Crystal record: BaNbMnBi2 (I-4m2)

This crystal was modelled from BaNbMnAs2 (I-4m2; itself made from BaCr2As2 by substitution) by replacing As by Bi.

Method
Structure relaxed by PBEsol in the program GPAW. Also run on that structure: MS2 (VASP). Relaxed separately: the machine-learned potential SevenNet-0.

Computing times, on virtual CPUs of a shared server
Method | k-points | One run
PBEsol (GPAW) | 9×9×9 | 4 min on 8 CPUs
MS2 (VASP) | 9×9×9 | not given
SevenNet-0 | n/a | under 1 s on 1 CPU
One run is the wall time to compute the 5-atom cell from scratch, at fixed geometry with those k-points, plus any analysis of its bands, orbitals and charges, which differs between methods.

The density of states is a broadened average over interpolated bands, and can be 20% or more from the value at the Fermi level itself. The formation energy's elemental references include antiferromagnetic fcc Mn. The spins were started parallel, and another order may lie lower.

Properties
Property | PBEsol | SevenNet-0 | MS2
Formation energy (eV/atom) | −0.110 | −0.123 | n/a
Spin moment per atom (μB) | 0.39 | n/a | 0.41
Volume per atom (Å³) | 27.01 | 28.73 | n/a
Bulk modulus (GPa) | n/a | 48 | n/a
Density of states at E_F (states/eV per atom) | 0.55 | n/a | 0.49

It has no band gap in PBEsol, and the states at the Fermi level are mainly Nb d and Mn d.

Stability
At 0 K, SevenNet-0 finds it unstable, with imaginary vibration in a supercell of 20 atoms (down to 37i cm⁻¹).

Structure
data_BaNbMnBi2
_symmetry_space_group_name_H-M 'I-4m2'
_symmetry_Int_Tables_number 119
_cell_length_a 4.189
_cell_length_b 4.189
_cell_length_c 15.388
_cell_angle_alpha 90
_cell_angle_beta 90
_cell_angle_gamma 90
loop_
_atom_site_label
_atom_site_fract_x
_atom_site_fract_y
_atom_site_fract_z
Mn1 0 0.5 0.25
Bi1 0 0 0.3718
Nb1 0.5 0 0.25
Ba1 0 0 0